Crystal record: BaFe2Ga5 (Immm)

This crystal was built from BaNi2Ga5 (Immm) by replacing Ni by Fe.

The DFT code relaxed the cell in r2SCAN, with the DFT code's soft PAW datasets, plane waves to 500 eV, Gaussian smearing of 0.1 eV. A copy was also relaxed with the hybrid HSE06 and PBEsol.

Computing times, on virtual CPUs of a shared AMD EPYC server
Method | k-points | One run
r2SCAN | 11×11×11 | 2 min on 4 CPUs
PBEsol | 11×11×11 | 3.4 min on 2 CPUs
r2SCAN (second run) | 11×11×11 | 1.8 min on 6 CPUs
HSE06 | 9×9×9 | 1.8 min on 16 CPUs
One run is the wall time to compute the 8-atom cell from scratch, at fixed geometry with those k-points, plus any analysis of its bands, orbitals and charges, which differs between methods.

r2SCAN tends to overstate a metal's moments. HSE06 tends to make a metal's bands too wide and its moments too large, so a GGA is often nearer to measurement. Bulk BaFe2Ga5 was computed with parallel spins. At its relaxed geometry under PBEsol, the lower of two antiparallel starts ends about 15 meV per magnetic atom higher, and no other order was tried. That test may not hold for r2SCAN, which finds much larger moments.

The crystal is orthorhombic (Immm). Its primitive cell in POSCAR format:
BaFe2Ga5
1.0
-2.0552 3.5644 5.2328
2.0552 -3.5644 5.2328
2.0552 3.5644 -5.2328
Fe Ga Ba
2 5 1
Direct
0.2762 0.7762 0.5
0.7238 0.2238 0.5
0.5 0 0.5
0.5229 0.3362 0.1867
0.4771 0.6638 0.8133
0.1495 0.3362 0.8133
0.8505 0.6638 0.1867
0 0 0

Formation energy (eV/atom): r2SCAN gives −0.163, HSE06 gives −0.172, PBEsol gives −0.221
Spin moment per atom (μB): r2SCAN gives 0.56, HSE06 gives 0.69, PBEsol gives 0.25
Volume per atom (Å³): r2SCAN gives 19.17, HSE06 gives 19.97, PBEsol gives 18.16
Bulk modulus (GPa): r2SCAN gives 58, PBEsol gives 63

It has no band gap in r2SCAN. It has none in HSE06 either. The machine-learned potential SevenNet-0 disagrees on the bulk modulus, giving 32 GPa.

At 0 K, PBEsol finds no imaginary vibration at the zone centre.